Relaxed structures: SnPt2S6

In SnPt2S6, every S atom was replaced by Se or Te. Each began in the structure of SnPt2S6, and the atoms and the lattice relaxed within its symmetry.

SnPt2Te6 (P-3m1), relaxed in PBE+D3(BJ) (VASP):
{"group": "P-3m1", "cell": {"a": 4.087, "c": 16.176}, "sites": [["Pt", "2c", 0, 0, 0.3445], ["Sn", "1a", 0, 0, 0], ["Te", "2d", "1/3", "2/3", 0.1139], ["Te", "2d", "1/3", "2/3", 0.4261], ["Te", "2d", "1/3", "2/3", 0.7397]]}

SnPt2Se6 (P-3m1), held on the lattice of SnPt2S6, relaxed in PBE+D3(BJ) (VASP):
{"group": "P-3m1", "cell": {"a": 3.601, "c": 15.321}, "sites": [["Pt", "2c", 0, 0, 0.3444], ["Se", "2d", "1/3", "2/3", 0.1087], ["Se", "2d", "1/3", "2/3", 0.432], ["Se", "2d", "1/3", "2/3", 0.7445], ["Sn", "1a", 0, 0, 0]]}
